Crystal record: KHgCO3F (P-6m2)

KHgCO3F was built from KCdCO3F (P-6m2) by replacing Cd by Hg.

Method
We optimised the atoms and lattice with plane-wave r2SCAN in VASP, keeping the symmetry. We then ran PW91 (GPAW) on the result. For comparison we relaxed it with LDA (VASP) and the machine-learned potential PET-OMat-S.

Computing times, on virtual CPUs of a shared server
Method | k-points | One run
r2SCAN (VASP) | 8×8×8 | not given
r2SCAN (GPAW) | 8×8×8 | 2.5 min on 8 CPUs
LDA (VASP) | 8×8×8 | not given
PW91 (GPAW) | 8×8×8 | 3.4 min on 2 CPUs
r2SCAN+rVV10 (VASP) | 8×8×8 | not given
PET-OMat-S | n/a | under 1 s on 1 CPU
One run is the wall time to compute the 7-atom cell from scratch, at fixed geometry with those k-points, plus any analysis of its bands, orbitals and charges, which differs between methods.

A machine-learned potential finds that this structure, once disturbed, distorts and gains at least 39 meV per atom. Spin-orbit coupling is left out of the properties listed below, though the crystal holds Hg. The formation energy's elemental references include diamond-cubic C.

Properties
Band gap (eV): r2SCAN gives 0.62, LDA gives 0.14, PW91 gives 0.31
Formation energy (eV/atom): r2SCAN gives −1.587, LDA gives −1.694
Volume per atom (Å³): r2SCAN gives 14.78, LDA gives 13.99, PET-OMat-S gives 15.55
Bulk modulus (GPa): PET-OMat-S gives 52

In r2SCAN the gap is indirect; the valence edge is mainly O p; the conduction edge is mainly Hg s. In GPAW, r2SCAN gives a band gap of 0.83 eV.

Stability
At 0 K, PET-OMat-S finds it unstable, with imaginary vibration at the zone centre (down to 246i cm⁻¹).

Structure
The crystal is hexagonal (P-6m2). Its primitive cell in extended XYZ format, in Å:
7
Lattice="5.1245 0 0 -2.5623 4.438 0 0 0 4.5507" pbc="T T T"
C 0 2.959 2.275
O 0 1.668 2.275
O -1.118 3.604 2.275
O 1.118 3.604 2.275
F 2.562 1.479 0
K 0 0 0
Hg 2.562 1.479 2.275